Relaxed structures: C28H24N2O4S4

In C28H24N2O4S4, every S atom was replaced by Se or Te. Each began in the structure of C28H24N2O4S4, and the atoms and the lattice relaxed within its symmetry.

C28H24N2O4S4 (P-1), relaxed in HSE06+D3 (VASP):
{"group": "P-1", "cell": {"a": 4.773, "b": 11.035, "c": 12.813, "alpha": 72.65, "beta": 86.29, "gamma": 86.61}, "sites": [["C", "2i", 0.0488, 0.5129, 0.2984], ["C", "2i", 0.052, 0.4298, 0.2377], ["C", "2i", 0.0876, 0.9434, 0.5064], ["C", "2i", 0.116, 0.8646, 0.4403], ["C", "2i", 0.1411, 0.3774, 0.7485], ["C", "2i", 0.1499, 0.5195, 0.8496], ["C", "2i", 0.2317, 0.3229, 0.2745], ["C", "2i", 0.2879, 0.2129, 0.9975], ["C", "2i", 0.3136, 0.7643, 0.4767], ["C", "2i", 0.3315, 0.0199, 0.1635], ["C", "2i", 0.3644, 0.3262, 0.3665], ["C", "2i", 0.4334, 0.7639, 0.5718], ["C", "2i", 0.4426, 0.3161, 0.9109], ["C", "2i", 0.4853, 0.1229, 0.0765], ["H", "2i", 0.0035, 0.1226, 0.6314], ["H", "2i", 0.1326, 0.2582, 0.0421], ["H", "2i", 0.1703, 0.1591, 0.9569], ["H", "2i", 0.1885, 0.0602, 0.2157], ["H", "2i", 0.2029, 0.9662, 0.1267], ["H", "2i", 0.2658, 0.2474, 0.237], ["H", "2i", 0.3598, 0.921, 0.9694], ["H", "2i", 0.3711, 0.6956, 0.4332], ["H", "2i", 0.3931, 0.8225, 0.8849], ["H", "2i", 0.4096, 0.7258, 0.1386], ["H", "2i", 0.4413, 0.6277, 0.0509], ["H", "2i", 0.4767, 0.9522, 0.216], ["N", "2i", 0.2524, 0.4032, 0.8375], ["O", "2i", 0.1978, 0.2827, 0.7203], ["O", "2i", 0.2224, 0.5674, 0.9164], ["S", "2i", 0.2624, 0.461, 0.404], ["S", "2i", 0.3024, 0.8904, 0.6146]]}

C28H24N2O4Se4 (P-1), relaxed in rVV10 (our DFT code):
{"group": "P-1", "cell": {"a": 4.905, "b": 10.987, "c": 12.689, "alpha": 72.38, "beta": 84.63, "gamma": 88.82}, "sites": [["C", "2i", 0.0437, 0.5189, 0.2957], ["C", "2i", 0.0551, 0.4337, 0.2348], ["C", "2i", 0.0862, 0.9458, 0.5102], ["C", "2i", 0.1337, 0.8612, 0.4484], ["C", "2i", 0.1424, 0.5223, 0.8515], ["C", "2i", 0.1436, 0.3765, 0.7498], ["C", "2i", 0.2302, 0.3283, 0.2677], ["C", "2i", 0.2835, 0.2113, 0.0006], ["C", "2i", 0.3281, 0.7662, 0.486], ["C", "2i", 0.3301, 0.0112, 0.1642], ["C", "2i", 0.3653, 0.3248, 0.3603], ["C", "2i", 0.4345, 0.3231, 0.9126], ["C", "2i", 0.4425, 0.7643, 0.5828], ["C", "2i", 0.4795, 0.1227, 0.0758], ["H", "2i", 0.0275, 0.8676, 0.3752], ["H", "2i", 0.1281, 0.2501, 0.0501], ["H", "2i", 0.1712, 0.1564, 0.9585], ["H", "2i", 0.1905, 0.0458, 0.2218], ["H", "2i", 0.2036, 0.9572, 0.1262], ["H", "2i", 0.2597, 0.2561, 0.2251], ["H", "2i", 0.3668, 0.9146, 0.9754], ["H", "2i", 0.3932, 0.7003, 0.4395], ["H", "2i", 0.4031, 0.8215, 0.8845], ["H", "2i", 0.4138, 0.7131, 0.1399], ["H", "2i", 0.4593, 0.6177, 0.048], ["H", "2i", 0.4727, 0.9437, 0.2133], ["N", "2i", 0.2479, 0.4062, 0.8398], ["O", "2i", 0.2059, 0.2815, 0.721], ["O", "2i", 0.2112, 0.5755, 0.9169], ["Se", "2i", 0.2628, 0.4679, 0.4136], ["Se", "2i", 0.2995, 0.9007, 0.6349]]}

C28H24N2O4Se4 (P-1), relaxed in r2SCAN+D3(BJ) (our DFT code):
{"group": "P-1", "cell": {"a": 4.892, "b": 11.05, "c": 12.741, "alpha": 71.62, "beta": 84.82, "gamma": 88.26}, "sites": [["C", "2i", 0.0422, 0.5165, 0.296], ["C", "2i", 0.0529, 0.4328, 0.2359], ["C", "2i", 0.0865, 0.9457, 0.5101], ["C", "2i", 0.1311, 0.8629, 0.4486], ["C", "2i", 0.1447, 0.5213, 0.8505], ["C", "2i", 0.1449, 0.3781, 0.7504], ["C", "2i", 0.2295, 0.3281, 0.2693], ["C", "2i", 0.2836, 0.2118, 0.9994], ["C", "2i", 0.3248, 0.7671, 0.4863], ["C", "2i", 0.3284, 0.0136, 0.1641], ["C", "2i", 0.3652, 0.3247, 0.361], ["C", "2i", 0.435, 0.3223, 0.9122], ["C", "2i", 0.441, 0.7645, 0.5819], ["C", "2i", 0.4785, 0.1227, 0.0752], ["H", "2i", 0.0237, 0.8712, 0.3759], ["H", "2i", 0.1291, 0.2506, 0.0478], ["H", "2i", 0.1731, 0.1582, 0.9574], ["H", "2i", 0.1917, 0.0495, 0.2203], ["H", "2i", 0.2005, 0.9611, 0.1272], ["H", "2i", 0.26, 0.2563, 0.228], ["H", "2i", 0.3704, 0.9157, 0.9747], ["H", "2i", 0.387, 0.701, 0.4413], ["H", "2i", 0.4039, 0.8223, 0.8863], ["H", "2i", 0.4143, 0.7138, 0.1394], ["H", "2i", 0.4597, 0.6199, 0.0488], ["H", "2i", 0.4699, 0.9457, 0.2136], ["N", "2i", 0.2497, 0.4065, 0.8391], ["O", "2i", 0.2059, 0.2844, 0.7227], ["O", "2i", 0.2132, 0.5721, 0.9154], ["Se", "2i", 0.2634, 0.4656, 0.4115], ["Se", "2i", 0.3014, 0.8987, 0.6322]]}

C28H24N2O4Se4 (P-1), relaxed in r2SCAN+rVV10 (our DFT code):
{"group": "P-1", "cell": {"a": 4.856, "b": 11.047, "c": 12.707, "alpha": 71.59, "beta": 84.63, "gamma": 88.49}, "sites": [["C", "2i", 0.041, 0.5168, 0.2963], ["C", "2i", 0.0517, 0.4332, 0.2359], ["C", "2i", 0.086, 0.9455, 0.5101], ["C", "2i", 0.13, 0.8626, 0.4485], ["C", "2i", 0.1467, 0.378, 0.75], ["C", "2i", 0.1473, 0.5211, 0.8503], ["C", "2i", 0.229, 0.3286, 0.2689], ["C", "2i", 0.284, 0.2116, 0.9992], ["C", "2i", 0.3242, 0.7669, 0.486], ["C", "2i", 0.3257, 0.0132, 0.1645], ["C", "2i", 0.3651, 0.3251, 0.3609], ["C", "2i", 0.4384, 0.3223, 0.9118], ["C", "2i", 0.4411, 0.7643, 0.5818], ["C", "2i", 0.4791, 0.1222, 0.0751], ["H", "2i", 0.0219, 0.8712, 0.3756], ["H", "2i", 0.1282, 0.2503, 0.048], ["H", "2i", 0.1719, 0.1581, 0.9571], ["H", "2i", 0.189, 0.0495, 0.2212], ["H", "2i", 0.1946, 0.9611, 0.1279], ["H", "2i", 0.2592, 0.2568, 0.2274], ["H", "2i", 0.3692, 0.9165, 0.9752], ["H", "2i", 0.387, 0.701, 0.4406], ["H", "2i", 0.4009, 0.823, 0.8865], ["H", "2i", 0.4094, 0.7137, 0.14], ["H", "2i", 0.4553, 0.6197, 0.0489], ["H", "2i", 0.4668, 0.9447, 0.2142], ["N", "2i", 0.2529, 0.4066, 0.8386], ["O", "2i", 0.2072, 0.2842, 0.7222], ["O", "2i", 0.2159, 0.572, 0.9155], ["Se", "2i", 0.2637, 0.4657, 0.4118], ["Se", "2i", 0.3017, 0.8984, 0.6324]]}

C28H24N2O4Te4 (P-1), relaxed in rVV10 (our DFT code):
{"group": "P-1", "cell": {"a": 5.002, "b": 11.071, "c": 13.495, "alpha": 70.44, "beta": 84.17, "gamma": 89.54}, "sites": [["C", "2i", 0.0519, 0.5379, 0.2689], ["C", "2i", 0.0663, 0.4461, 0.2201], ["C", "2i", 0.0832, 0.9467, 0.5178], ["C", "2i", 0.1261, 0.5172, 0.8628], ["C", "2i", 0.1265, 0.3598, 0.7829], ["C", "2i", 0.1405, 0.8526, 0.4724], ["C", "2i", 0.2361, 0.341, 0.2547], ["C", "2i", 0.2631, 0.1993, 0.0176], ["C", "2i", 0.322, 0.9869, 0.1641], ["C", "2i", 0.3228, 0.7579, 0.517], ["C", "2i", 0.3777, 0.3349, 0.3398], ["C", "2i", 0.407, 0.3189, 0.9362], ["C", "2i", 0.4379, 0.7563, 0.6071], ["C", "2i", 0.461, 0.1076, 0.0829], ["H", "2i", 0.0497, 0.8533, 0.4017], ["H", "2i", 0.111, 0.2295, 0.069], ["H", "2i", 0.1538, 0.1487, 0.9756], ["H", "2i", 0.1902, 0.0113, 0.2248], ["H", "2i", 0.1932, 0.9385, 0.1266], ["H", "2i", 0.2576, 0.2684, 0.2164], ["H", "2i", 0.3812, 0.6877, 0.4786], ["H", "2i", 0.3898, 0.9202, 0.9709], ["H", "2i", 0.4221, 0.8409, 0.8778], ["H", "2i", 0.4297, 0.7103, 0.1114], ["H", "2i", 0.4674, 0.9172, 0.2041], ["H", "2i", 0.4943, 0.3801, 0.9746], ["N", "2i", 0.2254, 0.3975, 0.8635], ["O", "2i", 0.1862, 0.2609, 0.7645], ["O", "2i", 0.1963, 0.5793, 0.9162], ["Te", "2i", 0.2834, 0.4935, 0.3927], ["Te", "2i", 0.2934, 0.9115, 0.6531]]}

C28H24N2O4Te4 (P-1), relaxed in r2SCAN+D3(BJ) (our DFT code):
{"group": "P-1", "cell": {"a": 5.071, "b": 11.136, "c": 13.501, "alpha": 69.23, "beta": 84.15, "gamma": 88.85}, "sites": [["C", "2i", 0.0505, 0.5334, 0.2712], ["C", "2i", 0.0656, 0.443, 0.2234], ["C", "2i", 0.083, 0.9465, 0.5178], ["C", "2i", 0.1252, 0.5192, 0.8595], ["C", "2i", 0.1276, 0.3643, 0.7814], ["C", "2i", 0.1344, 0.8532, 0.4732], ["C", "2i", 0.2367, 0.339, 0.2583], ["C", "2i", 0.2663, 0.2029, 0.0155], ["C", "2i", 0.316, 0.7582, 0.5173], ["C", "2i", 0.3259, 0.9927, 0.1654], ["C", "2i", 0.3783, 0.3338, 0.3421], ["C", "2i", 0.4053, 0.3219, 0.9329], ["C", "2i", 0.4356, 0.7571, 0.6053], ["C", "2i", 0.4623, 0.1107, 0.081], ["H", "2i", 0.0393, 0.8546, 0.4043], ["H", "2i", 0.1185, 0.2327, 0.0668], ["H", "2i", 0.1586, 0.1536, 0.9745], ["H", "2i", 0.1958, 0.9451, 0.1305], ["H", "2i", 0.2013, 0.0196, 0.225], ["H", "2i", 0.2592, 0.2667, 0.2215], ["H", "2i", 0.3681, 0.6872, 0.4809], ["H", "2i", 0.3964, 0.9192, 0.9724], ["H", "2i", 0.4188, 0.8384, 0.8824], ["H", "2i", 0.4358, 0.707, 0.1146], ["H", "2i", 0.4679, 0.9222, 0.2063], ["H", "2i", 0.4914, 0.3819, 0.9703], ["N", "2i", 0.2249, 0.401, 0.8605], ["O", "2i", 0.1869, 0.2666, 0.7643], ["O", "2i", 0.1918, 0.5789, 0.9127], ["Te", "2i", 0.2837, 0.4897, 0.3921], ["Te", "2i", 0.2981, 0.9104, 0.649]]}

C28H24N2O4Te4 (P-1), relaxed in r2SCAN+rVV10 (our DFT code):
{"group": "P-1", "cell": {"a": 5.041, "b": 11.11, "c": 13.444, "alpha": 69.33, "beta": 83.82, "gamma": 89.11}, "sites": [["C", "2i", 0.0537, 0.5339, 0.27], ["C", "2i", 0.0685, 0.4432, 0.222], ["C", "2i", 0.0817, 0.9462, 0.5182], ["C", "2i", 0.1228, 0.5194, 0.8608], ["C", "2i", 0.1231, 0.3636, 0.7829], ["C", "2i", 0.1306, 0.8514, 0.4745], ["C", "2i", 0.2397, 0.3392, 0.2567], ["C", "2i", 0.2645, 0.2017, 0.0171], ["C", "2i", 0.3111, 0.7562, 0.5192], ["C", "2i", 0.3296, 0.9911, 0.1664], ["C", "2i", 0.3818, 0.3344, 0.3406], ["C", "2i", 0.4029, 0.322, 0.9341], ["C", "2i", 0.4321, 0.7563, 0.6068], ["C", "2i", 0.4642, 0.1103, 0.0809], ["H", "2i", 0.0345, 0.8519, 0.4057], ["H", "2i", 0.1158, 0.2301, 0.0698], ["H", "2i", 0.1556, 0.152, 0.976], ["H", "2i", 0.195, 0.9435, 0.1324], ["H", "2i", 0.2079, 0.017, 0.228], ["H", "2i", 0.2624, 0.2667, 0.2196], ["H", "2i", 0.3614, 0.6839, 0.4835], ["H", "2i", 0.3947, 0.9185, 0.9741], ["H", "2i", 0.4146, 0.838, 0.8832], ["H", "2i", 0.4366, 0.706, 0.1144], ["H", "2i", 0.4744, 0.9207, 0.2053], ["H", "2i", 0.4892, 0.3824, 0.9718], ["N", "2i", 0.2207, 0.4006, 0.8622], ["O", "2i", 0.1817, 0.2655, 0.7659], ["O", "2i", 0.1917, 0.58, 0.9134], ["Te", "2i", 0.2873, 0.4906, 0.3909], ["Te", "2i", 0.2971, 0.9112, 0.6494]]}
